Computed properties of Cs3KSc4Te8 (Imm2)

Cs3KSc4Te8 was built from RbScTe2 (P63/mmc) by replacing Rb by Cs, then replacing 25% of the Cs by K in an ordered pattern.

Method
VASP relaxed the cell in r2SCAN, with PBE PAW potentials (K_sv, Sc_sv, Te, Cs_sv), a 450 eV cutoff, Gaussian smearing of 0.02 eV. That geometry also served for the hybrid HSE06 (VASP). A copy was also relaxed with PBEsol (VASP).

Computing times, on virtual CPUs of a shared Intel Xeon server
Method | k-points | One run
r2SCAN (VASP) | 6×6×6 | 7.5 min on 16 CPUs
PBEsol (VASP) | 6×6×6 | 3.4 min on 16 CPUs
HSE06 (VASP) | 3×3×3 | 19 min on 16 CPUs
One run is the wall time to compute the 16-atom cell from scratch, at fixed geometry with those k-points, plus any analysis of its bands, orbitals and charges, which differs between methods.

Spin-orbit coupling is left out of the properties listed below, though the crystal holds Te.

Structure
{"space_group": "Imm2 (No. 44)", "abc_angstrom": [4.347, 34.747, 7.523], "angles": [90, 90, 90], "sites": [["Sc", "4d", 0, 0.3782, 0.999], ["Sc", "4d", 0, 0.1235, 0.0007], ["K", "2b", 0.5, 0, 0.1657], ["Cs", "2a", 0, 0, 0.67], ["Cs", "4d", 0, 0.2506, 0.333], ["Te", "4d", 0, 0.3308, 0.6696], ["Te", "4d", 0, 0.1683, 0.6636], ["Te", "4d", 0, 0.0755, 0.3271], ["Te", "4d", 0, 0.4225, 0.3392]]}

Properties
Band gap (eV): r2SCAN gives 1.20, HSE06 gives 1.64, PBEsol gives 0.70
Formation energy (eV/atom): r2SCAN gives −1.475, PBEsol gives −1.239
Volume per atom (Å³): r2SCAN gives 35.51, PBEsol gives 33.79
Harmonic-mean hole mass (m_e): r2SCAN gives 0.38, PBEsol gives 0.32

In r2SCAN the gap is nearly direct in this ordered cell; the valence edge is mainly Te p; the conduction edge is mainly Sc d.

Stability
At 0 K, the machine-learned potential PET-OMat-S finds no imaginary vibration in a supercell of 32 atoms. Its r2SCAN energy of mixing from CsScTe2 and KScTe2 in the P63/mmc structure is +6 meV/atom.